Cubic Hf4GaO8 from first principles

This crystal was built from Ti4GaS8 (F-43m) by replacing Ti by Hf, then replacing S by O.

Method
Structure relaxed by r2SCAN in our DFT code. Relaxed separately: PBEsol (our DFT code), the machine-learned potential SevenNet-0 and the hybrid HSE12 (our DFT code).

Computing times, on virtual CPUs of a shared AMD EPYC server
Method | k-points | One run
r2SCAN (our DFT code) | 5×5×5 | 38 s on 1 CPU
r2SCAN (VASP) | 5×5×5 | not given
PBEsol (our DFT code) | 5×5×5 | 21 s on 1 CPU
TPSS (VASP) | 5×5×5 | not given
MS1 (VASP) | 5×5×5 | not given
HSE06 (our DFT code) | 5×5×5 | 56 s on 6 CPUs
HSE12 (our DFT code) | 5×5×5 | 71 s on 6 CPUs
SevenNet-0 | n/a | under 1 s on 1 CPU
One run is the wall time to compute the 13-atom cell from scratch, at fixed geometry with those k-points, plus any analysis of its bands, orbitals and charges, which differs between methods.

HSE12 tends to make a metal's bands too wide and its moments too large, so a GGA is often nearer to measurement. HSE12 is a refit of the screened hybrid HSE06, with more exact exchange. The density of states is a broadened average over interpolated bands, and can be 20% or more from the value at the Fermi level itself.

Properties
Property | r2SCAN | PBEsol | SevenNet-0 | HSE12
Formation energy (eV/atom) | −3.016 | −2.853 | −2.888 | n/a
Volume per atom (Å³) | 15.00 | 14.82 | 15.90 | 15.05
Bulk modulus (GPa) | n/a | 115 | n/a | n/a
Density of states within 0.4 eV of E_F (states/eV per atom) | 0.23 | 0.23 | n/a | 0.19
Highest phonon at Γ (cm⁻¹) | n/a | 574 | 478 | n/a

It has no band gap in r2SCAN, and the states at the Fermi level are mainly Hf d. It has none in HSE06 or HSE12 either.

Stability
At 0 K, PBEsol finds no imaginary vibration at the zone centre, though SevenNet-0 finds it unstable, with imaginary vibration at the zone centre (down to 92i cm⁻¹).

Structure
The crystal is cubic (F-43m). Its primitive cell in extended XYZ format, in Å:
13
Lattice="0 4.6026 4.6026 4.6026 0 4.6026 4.6026 4.6026 0" pbc="T T T"
O 5.953 7.854 5.953
O 5.953 5.953 7.854
O 7.854 7.854 7.854
O 7.854 5.953 5.953
O 5.564 3.641 5.564
O 5.564 5.564 3.641
O 3.641 3.641 3.641
O 3.641 5.564 5.564
Hf 3.467 5.738 3.467
Hf 3.467 3.467 5.738
Hf 5.738 5.738 5.738
Hf 5.738 3.467 3.467
Ga 0 0 0